Relaxed structures: Ti2SSe3

In a sheet of Ti2SSe3, a fraction x of the Se atoms was replaced by Te. Every composition used one cell of 12 atoms with 6 of these sites, and the atoms and the in-plane lattice relaxed.

A sheet of Ti2STeSe2, relaxed in LDA (Quantum ESPRESSO):
12
Lattice="6.8012 -0.0601 0 -3.4526 5.9801 0 0 0 16.1974" pbc="T T F"
Te 1.697 0.98 6.232
Se 5.108 0.95 6.536
Se 3.377 3.949 6.536
S -0.018 3.976 6.765
Ti 0 0 8.099
Ti 3.401 -0.03 8.099
Ti -1.726 2.99 8.099
Ti 1.674 2.96 8.099
S 3.367 1.944 9.432
Se -0.028 1.971 9.661
Se -1.76 4.97 9.661
Te 1.651 4.94 9.966

A sheet of Ti2STe2Se, relaxed in LDA (Quantum ESPRESSO) (doubtful):
12
Lattice="7.0031 0.0866 0 -3.4265 5.9349 0 0 0 16.2699" pbc="T T F"
Te 5.261 1.056 6.29
Te 3.545 4.028 6.29
Se 1.741 1.005 6.626
S 0.029 3.974 6.846
Ti 0 0 8.135
Ti 3.502 0.043 8.135
Ti -1.713 2.967 8.135
Ti 1.788 3.011 8.135
S 3.547 2.048 9.424
Se 1.835 5.016 9.644
Te 0.032 1.993 9.98
Te -1.684 4.966 9.98

A sheet of Ti4S2Te5Se, relaxed in LDA (Quantum ESPRESSO) (doubtful):
12
Lattice="6.9618 0.0383 0 -3.4478 5.9717 0 0 0 16.3061" pbc="T T F"
Te 5.231 1.015 6.288
Te 3.494 4.022 6.288
Se 1.728 0.998 6.575
S 0.029 3.998 6.861
Ti 0.053 0.031 8.113
Ti 3.459 0.042 8.108
Ti 1.765 2.975 8.108
Ti 5.224 3.016 8.125
S 3.512 2.028 9.435
Te -0.002 1.987 9.989
Te -1.728 4.976 9.989
Te 1.767 5.001 9.96

A sheet of Ti2STe3, relaxed in LDA (Quantum ESPRESSO):
12
Lattice="6.9949 0 0 -3.4975 6.0578 0 0 0 16.3423" pbc="T T F"
Te 1.74 1.005 6.338
Te 5.255 1.005 6.338
Te 3.497 4.048 6.338
S 0 4.039 6.906
Ti 0 0 8.171
Ti 3.497 0 8.171
Ti -1.749 3.029 8.171
Ti 1.749 3.029 8.171
S 3.497 2.019 9.436
Te 0 2.01 10.004
Te -1.757 5.053 10.004
Te 1.757 5.053 10.004
